Relaxed structures from a DFT study of B on Ge's site in GeO2 (P42/mnm)

They can include metastable forms and reference structures, such as a clean host or a free molecule. Learned potentials proposed many of the starting structures, and made any amorphous part.

A periodic cell (BGe77O156, charge +1), relaxed in r2SCAN:
234
Lattice="0 13.235 2.8701 -13.235 0 2.8701 8.8233 4.4117 11.4803" pbc="T T T"
O -0.693 0.841 1.277
O -5.276 0.878 1.426
Ge -2.226 2.236 1.416
O -0.866 5.282 1.432
O -3.014 1.321 2.843
O 1.337 1.31 2.82
O -7.477 1.356 2.868
O -1.332 3.04 2.851
O -5.764 3.073 2.866
Ge -4.426 4.422 2.863
Ge -0.004 4.433 2.868
O -3.073 5.75 2.865
O 1.352 5.766 2.873
O -1.359 7.465 2.868
Ge -0.017 8.811 2.865
Ge -2.247 11.019 4.239
O -9.713 0.869 4.277
Ge -6.617 2.215 4.303
Ge -2.239 2.241 4.308
Ge 2.199 2.203 4.302
Ge -11.023 2.262 4.292
O 0.848 3.541 4.293
O -12.366 3.601 4.315
O -7.967 3.554 4.305
O -3.566 3.555 4.296
O -9.678 5.268 4.305
O -5.267 5.259 4.314
O -0.867 5.262 4.304
Ge -11.02 6.62 4.303
Ge -6.6 6.592 4.307
Ge -2.222 6.613 4.302
Ge 2.214 6.612 4.306
O -7.935 7.932 4.285
O -3.576 7.935 4.312
O 0.868 7.962 4.301
O -9.637 9.628 4.312
O -5.298 9.659 4.313
O -0.87 9.667 4.29
Ge -6.62 11.021 4.301
O -3.613 12.365 4.314
O -7.479 1.354 5.735
O -10.178 3.059 5.743
O -5.757 3.063 5.746
O -1.363 3.078 5.741
O 3.058 3.063 5.735
Ge -8.813 4.415 5.742
Ge -0.004 4.41 5.74
O -7.462 5.744 5.747
O -3.065 5.742 5.745
O 1.348 5.755 5.737
O -10.145 7.462 5.741
O -5.75 7.456 5.748
O -1.353 7.466 5.735
O 3.078 7.464 5.742
Ge -8.752 8.751 5.729
Ge -4.412 8.818 5.735
Ge -0.021 8.817 5.714
O -7.478 10.158 5.742
O -3.05 10.187 5.721
O 1.311 10.242 5.665
O -5.781 11.892 5.743
O -1.309 11.927 5.668
O -12.592 12.598 5.74
Ge -8.815 13.248 5.735
Ge -4.43 13.237 5.728
Ge -4.411 4.405 5.758
O -11.837 10.128 5.754
O -10.109 11.824 5.756
Ge -0.124 13.359 5.771
O -0.852 9.701 7.146
O 3.547 9.69 7.14
Ge -10.863 10.859 7.14
Ge -2.197 11.044 7.147
Ge 2.183 11.053 7.138
O 0.824 12.416 7.115
Ge -6.615 2.206 7.185
Ge -2.211 2.209 7.179
O -7.964 3.547 7.178
O -3.555 3.548 7.197
O 0.848 3.549 7.171
O 5.266 3.549 7.185
O -9.675 5.265 7.178
O -5.258 5.254 7.202
O -0.861 5.27 7.177
O 3.562 5.277 7.179
Ge -6.587 6.59 7.19
Ge -2.209 6.611 7.176
Ge 2.201 6.618 7.172
O -7.925 7.925 7.188
O -3.548 7.966 7.171
O 0.865 7.991 7.15
O -9.601 9.594 7.18
O -5.265 9.68 7.17
Ge -6.616 11.024 7.173
O -7.972 12.382 7.176
O -3.544 12.389 7.158
O -5.26 14.106 7.167
O -0.891 14.14 7.202
O -10.245 11.928 8.533
O -5.756 3.067 8.629
O -1.355 3.066 8.618
O 3.041 3.069 8.6
Ge -8.818 4.406 8.615
Ge -0.004 4.411 8.611
Ge 4.397 4.412 8.616
O -7.46 5.745 8.63
O 5.806 5.728 8.641
O -3.069 5.754 8.619
O 1.337 5.768 8.604
O -5.743 7.466 8.627
O -1.348 7.478 8.602
O 3.057 7.487 8.6
Ge -8.774 8.773 8.634
Ge -4.403 8.826 8.605
Ge -0.007 8.83 8.591
Ge 4.399 8.836 8.606
O -7.468 10.161 8.609
O -3.058 10.183 8.59
O 1.334 10.193 8.573
O -5.761 11.894 8.602
O -1.345 11.901 8.585
O 3.044 11.902 8.574
Ge -4.41 13.239 8.606
Ge 0 13.235 8.616
Ge 4.409 13.242 8.598
Ge -8.83 13.259 8.588
O -3.077 14.595 8.609
O 1.337 14.579 8.596
Ge -4.4 4.397 8.654
O 0.853 3.557 10.045
O -0.871 5.267 10.049
O 3.546 5.291 10.047
Ge -2.213 6.615 10.043
Ge 2.198 6.625 10.04
O -3.547 7.975 10.045
O 0.858 7.979 10.026
O 5.266 7.965 10.038
O -5.27 9.687 10.038
O -0.859 9.693 10.027
O 3.544 9.691 10.029
Ge -6.62 11.038 10.039
Ge -2.207 11.038 10.028
Ge 2.201 11.035 10.019
O -7.994 12.372 10.021
O -3.552 12.387 10.039
O 0.855 12.377 10.033
O 5.256 12.375 10.032
O -9.697 14.092 10.025
O -5.273 14.097 10.044
O -0.867 14.099 10.036
O 3.544 14.093 10.034
Ge 2.198 15.441 10.04
O -3.553 3.555 10.114
O -5.256 5.266 10.093
Ge -6.595 6.602 10.064
Ge 6.627 6.627 10.062
O -7.951 7.949 10.073
Ge -0.006 4.416 11.482
Ge 4.403 4.404 11.475
O -3.071 5.764 11.505
O 1.33 5.771 11.478
O 5.772 5.757 11.484
O -5.74 7.467 11.499
O -1.339 7.483 11.461
O 3.055 7.489 11.471
O 7.48 7.502 11.488
Ge -4.412 8.845 11.474
Ge 0.004 8.836 11.464
Ge 4.405 8.827 11.466
O -7.484 10.178 11.468
O -3.066 10.19 11.465
O 1.346 10.173 11.458
O 5.755 10.164 11.469
O -5.771 11.9 11.473
O -1.347 11.895 11.467
O 3.055 11.883 11.457
Ge -4.415 13.241 11.481
Ge -0.006 13.24 11.47
Ge 4.401 13.234 11.472
O -7.475 14.583 11.485
O -3.069 14.588 11.488
O 1.331 14.585 11.47
O 5.762 14.578 11.484
Ge -4.439 4.427 11.567
O -0.892 5.263 12.928
Ge 2.2 6.627 12.907
Ge -2.196 6.67 12.898
O -3.536 8.023 12.898
O 0.857 7.973 12.903
O 5.258 7.969 12.913
O -5.278 9.697 12.908
O -0.857 9.69 12.902
O 3.548 9.682 12.901
Ge -6.627 11.036 12.909
Ge -2.203 11.038 12.904
Ge 2.204 11.023 12.895
Ge 6.602 11.033 12.907
O 5.24 12.345 12.895
O -3.556 12.38 12.913
O 0.862 12.368 12.895
O -5.264 14.106 12.925
O -0.858 14.086 12.912
O 3.518 14.072 12.897
O 7.973 14.083 12.915
Ge -2.206 15.439 12.924
Ge 2.198 15.438 12.909
Ge -6.611 15.451 12.937
O 5.201 16.769 12.9
Ge 6.578 15.424 12.952
O -5.146 5.317 13.086
B -4.36 5.097 14.34
O -3.168 5.975 14.336
O -1.328 7.497 14.339
Ge 0.011 8.837 14.341
Ge -4.406 8.859 14.344
O -3.059 10.188 14.346
O 1.356 10.161 14.341
O -5.768 11.889 14.345
O -1.336 11.884 14.344
O 3.058 11.864 14.341
Ge 0.019 13.214 14.33
Ge 4.376 13.202 14.342
O 5.679 14.489 14.341
O 1.34 14.574 14.346
O 3.043 16.299 14.349
O 7.281 16.272 14.335
Ge -4.414 13.23 14.356
O -3.045 14.567 14.365
O -5.763 16.323 14.399
O -1.327 16.276 14.361
O -3.544 12.37 15.79
Ge -2.12 15.355 15.787
O -3.431 16.739 15.838
O 0.854 16.792 15.786

A periodic cell (BGe77O156, charge +3), relaxed in r2SCAN:
234
Lattice="0 13.235 2.8701 -13.235 0 2.8701 8.8233 4.4117 11.4803" pbc="T T T"
O -0.741 0.864 1.268
O -5.251 0.853 1.43
Ge -2.272 2.27 1.426
O -0.859 5.275 1.436
O -3.015 1.319 2.845
O 1.332 1.292 2.815
O -7.466 1.331 2.861
O -1.341 3.041 2.853
O -5.764 3.063 2.859
Ge -4.436 4.427 2.864
Ge 0 4.415 2.867
O -3.076 5.76 2.863
O 1.353 5.751 2.866
O -1.356 7.467 2.864
Ge -0.011 8.775 2.863
O -9.704 0.864 4.282
Ge -11.021 2.233 4.304
Ge -6.609 2.2 4.293
Ge -2.245 2.247 4.314
Ge 2.209 2.202 4.313
O -12.389 3.54 4.294
O -7.978 3.53 4.294
O 0.846 3.526 4.292
O -3.568 3.558 4.289
O -9.683 5.247 4.299
O -5.267 5.26 4.308
O -0.861 5.258 4.3
Ge -11.015 6.605 4.303
Ge -6.598 6.588 4.298
Ge -2.212 6.603 4.301
Ge 2.219 6.595 4.304
O -7.933 7.927 4.277
O -3.535 7.982 4.295
O 0.864 7.955 4.303
O -9.616 9.635 4.326
O -5.239 9.691 4.299
O -0.848 9.692 4.282
Ge -6.612 11.02 4.301
Ge -2.218 10.985 4.327
O -3.509 12.371 4.28
O -13.089 12.386 5.611
O -10.188 3.049 5.743
O -5.758 3.059 5.731
O -1.363 3.078 5.744
O 3.062 3.06 5.74
Ge -8.809 4.404 5.735
Ge -4.41 4.402 5.748
Ge -0.002 4.404 5.741
O -7.462 5.741 5.736
O 1.352 5.747 5.736
O -3.068 5.753 5.737
O -10.15 7.459 5.739
O -5.748 7.459 5.733
O -1.352 7.472 5.729
O 3.075 7.465 5.735
Ge -8.731 8.728 5.728
Ge -4.413 8.803 5.739
Ge -0.011 8.801 5.727
O -7.451 10.141 5.736
O 1.311 10.229 5.673
O -5.755 11.886 5.731
O -1.273 11.928 5.658
Ge -8.818 13.244 5.737
Ge -4.403 13.226 5.729
O -11.853 10.12 5.769
O -3.038 10.179 5.754
O -10.258 11.898 5.765
Ge -0.12 13.383 5.796
O 3.539 9.693 7.132
Ge 2.176 11.053 7.149
O 0.818 12.415 7.124
Ge -6.614 2.198 7.161
O -7.966 3.538 7.169
O -3.553 3.547 7.183
O 0.849 3.542 7.177
O 5.271 3.544 7.174
O -9.674 5.254 7.169
O -5.257 5.255 7.186
O -0.857 5.269 7.176
O 3.567 5.271 7.176
Ge -6.586 6.582 7.179
Ge -2.205 6.607 7.172
Ge 2.207 6.608 7.172
O -7.923 7.916 7.186
O -3.545 7.959 7.172
O 0.868 7.98 7.158
O -9.579 9.597 7.164
O -5.252 9.679 7.168
O -0.844 9.7 7.15
Ge -10.847 10.832 7.166
Ge -6.603 11.016 7.169
Ge -2.19 11.03 7.188
O -7.997 12.347 7.162
O -3.52 12.381 7.156
O -5.248 14.093 7.159
O -0.901 14.142 7.214
O -10.25 11.924 8.54
O -5.756 3.066 8.603
O -1.366 3.071 8.627
O 3.063 3.066 8.614
Ge -8.817 4.405 8.608
Ge -4.399 4.395 8.625
Ge -0.006 4.406 8.614
Ge 4.414 4.406 8.608
O -7.465 5.746 8.618
O -3.065 5.746 8.617
O 5.802 5.731 8.632
O 1.344 5.753 8.609
O -5.752 7.469 8.616
O -1.348 7.473 8.601
O 3.055 7.481 8.602
Ge -8.771 8.768 8.631
Ge -4.404 8.817 8.61
Ge -0.003 8.82 8.601
Ge 4.379 8.85 8.599
O -7.462 10.151 8.604
O -3.053 10.168 8.608
O 1.328 10.19 8.58
O -5.76 11.891 8.595
O -1.339 11.896 8.603
O 3.035 11.901 8.58
Ge -8.821 13.247 8.591
Ge -4.405 13.235 8.604
Ge 0.003 13.237 8.627
Ge 4.405 13.231 8.594
O -7.472 14.57 8.59
O -3.075 14.593 8.611
O 1.341 14.577 8.601
O 3.565 5.271 10.04
Ge -6.618 6.621 10.048
Ge -2.209 6.609 10.036
Ge 2.199 6.614 10.039
Ge 6.572 6.677 10.047
O 0.855 7.964 10.036
O 5.24 7.987 10.038
O -5.263 9.683 10.039
O -0.86 9.682 10.035
O 3.53 9.698 10.028
Ge -6.615 11.029 10.035
Ge -2.208 11.027 10.047
Ge 2.188 11.037 10.028
O -7.996 12.358 10.018
O -3.55 12.377 10.039
O 0.853 12.381 10.044
O 5.251 12.366 10.029
O -9.699 14.084 10.021
O -5.27 14.091 10.038
O -0.862 14.101 10.046
O 3.546 14.09 10.031
Ge 2.205 15.442 10.047
O 0.834 3.536 10.057
O -3.582 3.552 10.103
O -5.274 5.286 10.055
O -0.872 5.26 10.056
O -3.555 7.95 10.052
O -7.966 7.951 10.073
Ge -2.21 15.441 10.053
O 5.758 14.562 11.434
Ge -0.01 4.409 11.487
Ge 4.409 4.407 11.471
Ge -4.481 4.475 11.499
O -3.075 5.721 11.514
O 1.347 5.744 11.481
O 5.759 5.773 11.479
O -5.761 7.478 11.488
O -1.356 7.467 11.466
O 3.056 7.475 11.472
O 7.458 7.506 11.491
Ge -4.412 8.831 11.476
Ge 0.001 8.826 11.47
Ge 4.379 8.846 11.467
O -7.486 10.171 11.465
O -3.061 10.165 11.481
O 1.34 10.17 11.466
O 5.746 10.172 11.471
O -5.771 11.895 11.471
O -1.347 11.89 11.478
O 3.053 11.886 11.469
Ge -4.414 13.235 11.475
Ge -0.009 13.245 11.482
Ge 4.389 13.218 11.463
O -7.477 14.572 11.46
O -3.071 14.585 11.491
O 1.35 14.578 11.48
Ge 6.583 15.383 12.842
O -0.888 5.262 12.931
Ge -2.201 6.639 12.894
Ge 2.204 6.613 12.906
O 0.842 7.948 12.907
O -3.567 7.955 12.921
O 5.239 7.986 12.909
O -5.274 9.688 12.909
O -0.864 9.668 12.911
O 3.538 9.689 12.906
Ge -6.63 11.031 12.903
Ge -2.201 11.03 12.91
Ge 2.195 11.025 12.902
Ge 6.604 11.024 12.905
O -3.557 12.37 12.909
O 0.86 12.37 12.9
O 5.277 12.392 12.907
O -5.262 14.106 12.919
O -0.854 14.104 12.929
O 3.571 14.104 12.911
O 7.985 14.105 12.912
Ge -6.617 15.442 12.883
Ge -2.221 15.442 12.928
Ge 2.203 15.441 12.914
O 5.284 16.773 12.92
O -5.185 5.385 13.068
B -4.485 5.262 14.331
O -3.152 5.737 14.345
O -1.373 7.456 14.34
Ge 0.008 8.82 14.341
Ge -4.412 8.857 14.346
O -3.058 10.172 14.348
O 1.353 10.156 14.34
O -5.769 11.887 14.345
O 3.069 11.875 14.34
Ge -4.414 13.213 14.341
Ge 0.024 13.21 14.329
Ge 4.396 13.217 14.341
O 5.801 14.611 14.335
O 7.518 16.336 14.278
O -1.34 11.884 14.35
O -3.048 14.551 14.369
O 1.36 14.566 14.351
O -5.782 16.338 14.362
O -1.407 16.311 14.402
O 3.058 16.303 14.352
O -3.548 12.367 15.783
Ge -2.118 15.301 15.799
O -3.69 16.601 15.839
O 0.821 16.758 15.793

A periodic cell (BGe77O156, atomic moments summing to 0.9 μB), relaxed in r2SCAN:
234
Lattice="0 13.235 2.8701 -13.235 0 2.8701 8.8233 4.4117 11.4803" pbc="T T T"
O -0.77 0.955 1.247
O -5.279 0.865 1.437
Ge -2.235 2.243 1.427
O -0.856 5.29 1.439
O -3.038 1.332 2.843
O -7.49 1.35 2.872
O 1.342 1.357 2.854
O -5.77 3.07 2.872
O -1.348 3.071 2.853
Ge -8.825 4.418 2.871
Ge -4.423 4.421 2.881
Ge 0 4.422 2.869
O -7.482 5.764 2.874
O -3.07 5.762 2.871
O 1.353 5.756 2.87
O -5.768 7.479 2.874
O -1.354 7.479 2.872
Ge -4.426 8.822 2.873
Ge 0.008 8.823 2.87
O -3.091 10.139 2.871
O -9.707 0.861 4.296
Ge -11.025 2.225 4.324
Ge -6.624 2.205 4.307
Ge -2.192 2.196 4.29
Ge 2.201 2.209 4.307
O -3.555 3.546 4.303
O -12.382 3.561 4.296
O -7.976 3.552 4.305
O 0.854 3.555 4.3
O -9.689 5.266 4.303
O -5.277 5.272 4.316
O -0.862 5.271 4.303
Ge -11.027 6.625 4.306
Ge -6.625 6.625 4.313
Ge -2.211 6.621 4.306
Ge 2.206 6.618 4.308
O -7.971 7.97 4.309
O -3.567 7.957 4.311
O 0.854 7.95 4.308
O -9.688 9.686 4.302
O -5.285 9.68 4.311
O -0.855 9.67 4.306
Ge -6.625 11.031 4.306
Ge -2.196 11.024 4.281
O 0.886 12.343 4.31
O -3.566 12.377 4.295
O -10.172 3.075 5.748
O -5.766 3.066 5.743
O -1.344 3.059 5.728
O 3.061 3.07 5.742
Ge -8.821 4.42 5.745
Ge -0.003 4.414 5.739
O -7.477 5.76 5.747
O -3.067 5.756 5.742
O 1.349 5.755 5.743
O -10.168 7.473 5.742
O -5.761 7.476 5.748
O -1.351 7.475 5.741
O 3.065 7.472 5.746
Ge -8.835 8.836 5.743
Ge -4.415 8.829 5.74
Ge 0.004 8.819 5.741
O -11.869 10.137 5.741
O -7.483 10.179 5.744
O -3.062 10.178 5.73
O -10.154 11.871 5.741
O -5.765 11.892 5.74
O -1.362 11.921 5.707
Ge -8.838 13.226 5.741
Ge -4.415 13.234 5.733
Ge 0.045 13.189 5.654
Ge -4.411 4.407 5.75
O 1.365 10.138 5.755
O -0.84 14.089 7.11
Ge -6.622 2.209 7.182
Ge -2.207 2.207 7.168
O -7.966 3.557 7.18
O -3.556 3.552 7.184
O 0.856 3.556 7.172
O 5.268 3.557 7.185
O -9.677 5.275 7.181
O -5.269 5.267 7.191
O -0.865 5.269 7.174
O 3.561 5.277 7.185
Ge -6.614 6.619 7.185
Ge -2.211 6.619 7.174
Ge 2.203 6.618 7.179
O -7.964 7.965 7.178
O -3.555 7.969 7.176
O 0.849 7.956 7.181
O -9.684 9.683 7.183
O -5.273 9.685 7.176
O -0.861 9.69 7.168
O 3.556 9.681 7.177
Ge -11.057 11.044 7.175
Ge -6.622 11.034 7.177
Ge -2.204 11.04 7.157
Ge 2.204 11.029 7.175
O -7.966 12.39 7.179
O -3.556 12.382 7.167
O 0.864 12.374 7.163
O -5.266 14.102 7.168
O -5.763 3.07 8.622
O -1.345 3.062 8.603
O 3.06 3.068 8.612
Ge -8.822 4.415 8.618
Ge -4.413 4.411 8.641
Ge -0.005 4.411 8.609
Ge 4.41 4.41 8.62
O 5.788 5.742 8.638
O -7.464 5.754 8.625
O -3.07 5.763 8.615
O 1.342 5.76 8.612
O -5.751 7.471 8.622
O -1.354 7.48 8.609
O 3.059 7.479 8.614
Ge -8.822 8.822 8.611
Ge -4.411 8.83 8.609
Ge -0.004 8.83 8.606
Ge 4.405 8.83 8.606
O -7.475 10.174 8.614
O -3.065 10.178 8.601
O 1.346 10.171 8.612
O -10.15 11.877 8.621
O -5.761 11.894 8.609
O -1.352 11.896 8.594
O 3.065 11.892 8.61
Ge -8.832 13.236 8.612
Ge -4.412 13.24 8.605
Ge -0.003 13.24 8.575
Ge 4.409 13.242 8.611
O -7.484 14.586 8.611
O -3.056 14.579 8.596
O 1.344 14.588 8.603
O 0.857 3.56 10.043
O -0.867 5.274 10.045
O 3.546 5.277 10.047
Ge -2.212 6.619 10.042
Ge 2.196 6.621 10.047
O -3.556 7.97 10.049
O 0.851 7.97 10.046
O 5.252 7.98 10.047
O -5.271 9.687 10.046
O -0.862 9.689 10.04
O 3.544 9.691 10.043
Ge -6.62 11.037 10.046
Ge -2.209 11.037 10.034
Ge 2.198 11.041 10.042
O -7.963 12.388 10.048
O -3.557 12.38 10.04
O 0.853 12.383 10.029
O 5.265 12.385 10.048
O -9.687 14.102 10.045
O -5.27 14.102 10.042
O -0.86 14.095 10.024
O 3.55 14.101 10.045
Ge 2.202 15.446 10.045
O -3.546 3.546 10.054
O -5.249 5.262 10.108
Ge -6.599 6.607 10.061
Ge 6.59 6.653 10.055
O -7.96 7.958 10.053
Ge -0.012 4.409 11.479
Ge 4.4 4.415 11.482
O -3.071 5.768 11.495
O 1.333 5.764 11.483
O 5.732 5.794 11.481
O -5.757 7.482 11.498
O -1.35 7.486 11.472
O 3.051 7.484 11.484
O 7.443 7.542 11.481
Ge -4.411 8.835 11.48
Ge -0.002 8.834 11.478
Ge 4.391 8.842 11.483
O -7.478 10.177 11.482
O -3.062 10.174 11.474
O 1.34 10.178 11.481
O 5.754 10.174 11.48
O -5.764 11.899 11.479
O -1.347 11.89 11.471
O 3.057 11.894 11.479
Ge -4.414 13.243 11.478
Ge -0.001 13.239 11.466
Ge 4.407 13.245 11.483
O -7.477 14.59 11.489
O -3.062 14.578 11.471
O 1.342 14.588 11.475
O 5.762 14.59 11.492
Ge -4.365 4.363 11.563
O -0.885 5.271 12.924
Ge -2.202 6.635 12.895
Ge 2.194 6.619 12.918
O -3.558 7.973 12.922
O 0.844 7.966 12.918
O 5.249 7.981 12.919
O -5.267 9.703 12.909
O -0.868 9.679 12.917
O 3.54 9.692 12.922
Ge -6.625 11.042 12.915
Ge -2.206 11.039 12.908
Ge 2.196 11.04 12.916
Ge 6.608 11.041 12.916
O -3.56 12.372 12.907
O 0.852 12.382 12.912
O 5.255 12.372 12.913
O -5.27 14.104 12.919
O -0.858 14.092 12.903
O 3.538 14.092 12.913
O 7.969 14.083 12.914
Ge -2.206 15.437 12.91
Ge 2.199 15.443 12.915
Ge 6.628 15.436 12.94
Ge -6.615 15.452 12.932
O 5.258 16.788 12.929
O -5.18 5.366 13.104
B -4.51 5.373 14.349
Ge -4.413 8.865 14.349
O -3.06 10.178 14.347
O -5.763 11.893 14.349
O -1.346 11.888 14.346
Ge -4.406 13.235 14.348
O -3.046 14.55 14.333
O -1.328 16.285 14.337
O -3.169 5.786 14.35
O -1.369 7.459 14.35
Ge -0.007 13.243 14.351
O 1.342 14.586 14.35
O -5.773 16.332 14.382
O 3.052 16.304 14.352
O 7.437 16.294 14.351
O -3.557 12.365 15.783
Ge -2.237 15.458 15.785
O -3.527 16.755 15.779
O 0.855 16.8 15.784

A periodic cell (BGe77O156, charge +2, atomic moments summing to 0.9 μB), relaxed in r2SCAN:
234
Lattice="0 13.235 2.8701 -13.235 0 2.8701 8.8233 4.4117 11.4803" pbc="T T T"
O -0.709 0.837 1.264
O -5.266 0.869 1.429
Ge -2.248 2.25 1.419
O -0.861 5.277 1.433
O -3.013 1.314 2.841
O 1.335 1.298 2.816
O -1.331 3.036 2.848
O -7.471 1.345 2.865
O -5.763 3.069 2.862
Ge -4.429 4.423 2.861
Ge 0 4.421 2.865
O -3.071 5.752 2.862
O 1.354 5.758 2.869
O -1.356 7.466 2.865
Ge -0.012 8.793 2.866
O -9.705 0.866 4.28
Ge -11.022 2.245 4.297
Ge -6.611 2.208 4.299
Ge -2.242 2.242 4.306
Ge 2.205 2.201 4.306
O -7.971 3.541 4.299
O 0.849 3.532 4.291
O -12.376 3.566 4.301
O -3.565 3.554 4.29
O -9.679 5.256 4.302
O -5.264 5.258 4.309
O -0.863 5.259 4.298
Ge -11.016 6.611 4.303
Ge -6.596 6.587 4.301
Ge -2.217 6.607 4.299
Ge 2.219 6.601 4.303
O -7.931 7.925 4.279
O -3.559 7.952 4.304
O 0.871 7.961 4.301
O -9.622 9.626 4.321
O -5.274 9.67 4.308
O -0.857 9.681 4.284
Ge -6.616 11.018 4.302
Ge -2.235 11.003 4.277
O -3.581 12.36 4.302
O -12.781 12.518 5.634
O -10.182 3.053 5.742
O -5.755 3.061 5.74
O -1.362 3.075 5.739
O 3.062 3.059 5.737
Ge -8.809 4.408 5.738
Ge -0.003 4.406 5.737
O -7.46 5.74 5.741
O -3.064 5.745 5.739
O 1.35 5.75 5.735
O -10.145 7.458 5.74
O -5.748 7.455 5.741
O -1.351 7.467 5.73
O 3.079 7.463 5.737
Ge -8.734 8.732 5.729
Ge -4.412 8.809 5.736
Ge -0.018 8.809 5.718
O -7.467 10.148 5.741
O -3.043 10.18 5.735
O 1.313 10.234 5.668
O -5.772 11.888 5.739
O -1.297 11.926 5.667
Ge -8.812 13.247 5.736
Ge -4.42 13.229 5.728
Ge -4.408 4.402 5.75
O -11.844 10.133 5.759
O -10.18 11.865 5.765
Ge -0.124 13.368 5.78
O -0.847 9.701 7.147
O 3.544 9.69 7.134
Ge 2.182 11.053 7.143
O 0.823 12.413 7.118
Ge -6.612 2.202 7.176
Ge -2.207 2.206 7.179
O -7.963 3.541 7.175
O -3.552 3.545 7.186
O 0.849 3.545 7.17
O 5.274 3.546 7.183
O -9.673 5.257 7.174
O -5.255 5.252 7.192
O -0.858 5.268 7.174
O 3.566 5.272 7.178
Ge -6.584 6.583 7.184
Ge -2.205 6.609 7.171
Ge 2.205 6.612 7.17
O -7.921 7.917 7.189
O -3.545 7.962 7.171
O 0.868 7.986 7.151
O -9.587 9.59 7.171
O -5.258 9.678 7.169
Ge -10.848 10.839 7.155
Ge -6.608 11.018 7.172
Ge -2.194 11.037 7.163
O -7.982 12.364 7.171
O -3.534 12.383 7.157
O -5.254 14.1 7.163
O -0.895 14.14 7.205
O -10.242 11.924 8.536
O -5.753 3.065 8.62
O -1.357 3.066 8.62
O 3.051 3.067 8.607
Ge -8.815 4.403 8.613
Ge -4.395 4.394 8.633
Ge -0.003 4.408 8.61
Ge 4.405 4.407 8.614
O -7.461 5.744 8.624
O 5.806 5.727 8.636
O -3.064 5.75 8.616
O 1.342 5.761 8.604
O -5.746 7.466 8.621
O -1.346 7.474 8.599
O 3.057 7.484 8.599
Ge -8.769 8.767 8.633
Ge -4.402 8.821 8.607
Ge -0.003 8.826 8.593
Ge 4.39 8.843 8.602
O -7.465 10.155 8.607
O -3.055 10.175 8.597
O 1.333 10.192 8.575
O -5.759 11.891 8.6
O -1.342 11.898 8.592
O 3.042 11.903 8.576
Ge -4.407 13.236 8.604
Ge 0.002 13.235 8.618
Ge 4.411 13.238 8.597
Ge -8.821 13.254 8.59
O -7.473 14.58 8.599
O -3.074 14.592 8.607
O 1.341 14.577 8.598
O 0.846 3.547 10.049
O 3.555 5.282 10.043
Ge -2.207 6.613 10.037
Ge 2.2 6.62 10.037
O -3.548 7.963 10.047
O 0.858 7.972 10.029
O 5.254 7.975 10.037
O -5.265 9.684 10.039
O -0.858 9.687 10.028
O 3.539 9.694 10.027
Ge -6.615 11.033 10.038
Ge -2.207 11.031 10.036
Ge 2.197 11.037 10.023
O -7.992 12.366 10.02
O -3.55 12.382 10.038
O 0.854 12.379 10.036
O 5.257 12.372 10.031
O -9.696 14.087 10.023
O -5.269 14.093 10.042
O -0.863 14.097 10.039
O 3.549 14.093 10.033
Ge 2.203 15.441 10.043
O -3.563 3.556 10.104
O -5.266 5.277 10.065
O -0.869 5.263 10.051
Ge -6.607 6.613 10.055
Ge 6.6 6.652 10.053
O -7.957 7.949 10.074
Ge -0.003 4.413 11.483
Ge 4.401 4.405 11.475
Ge -4.462 4.462 11.517
O -3.071 5.748 11.503
O 1.339 5.759 11.478
O 5.768 5.761 11.481
O -5.747 7.471 11.492
O -1.345 7.475 11.462
O 3.056 7.483 11.47
O 7.47 7.5 11.488
Ge -4.409 8.836 11.475
Ge 0.005 8.832 11.465
Ge 4.394 8.836 11.466
O -7.484 10.175 11.467
O -3.062 10.177 11.473
O 1.345 10.171 11.46
O 5.754 10.167 11.468
O -5.768 11.897 11.473
O -1.346 11.892 11.47
O 3.056 11.885 11.461
Ge -4.412 13.238 11.479
Ge -0.007 13.241 11.476
Ge 4.4 13.229 11.469
O -7.471 14.579 11.477
O -3.067 14.586 11.488
O 1.339 14.581 11.473
O 5.769 14.574 11.469
O -0.889 5.26 12.928
Ge 2.203 6.622 12.906
Ge -2.195 6.654 12.894
O -3.551 7.984 12.912
O 0.85 7.96 12.904
O 5.25 7.975 12.908
O -5.274 9.691 12.908
O -0.86 9.679 12.906
O 3.546 9.685 12.902
Ge -6.626 11.034 12.906
Ge -2.201 11.033 12.907
Ge 2.204 11.023 12.897
Ge 6.604 11.029 12.906
O -3.554 12.377 12.913
O 0.863 12.367 12.896
O 5.256 12.364 12.899
O -5.258 14.107 12.925
O -0.856 14.092 12.921
O 3.54 14.084 12.902
O 7.987 14.104 12.921
Ge -6.609 15.447 12.919
Ge -2.21 15.44 12.925
Ge 2.201 15.437 12.911
Ge 6.585 15.41 12.916
O 5.234 16.767 12.913
O -5.166 5.35 13.065
B -4.426 5.147 14.319
O -3.145 5.843 14.339
O -1.349 7.476 14.339
Ge 0.01 8.828 14.34
Ge -4.409 8.856 14.345
O -3.058 10.179 14.347
O 1.357 10.157 14.339
O -5.766 11.89 14.346
O -1.336 11.883 14.347
O 3.065 11.868 14.339
Ge 0.026 13.208 14.328
Ge 4.389 13.211 14.342
O 5.725 14.53 14.34
O 1.348 14.569 14.348
O 7.318 16.313 14.338
Ge -4.413 13.225 14.352
O -3.046 14.565 14.37
O -5.757 16.331 14.394
O -1.357 16.29 14.378
O 3.045 16.3 14.35
O -3.542 12.371 15.787
Ge -2.104 15.323 15.791
O -3.493 16.721 15.826
O 0.839 16.774 15.79
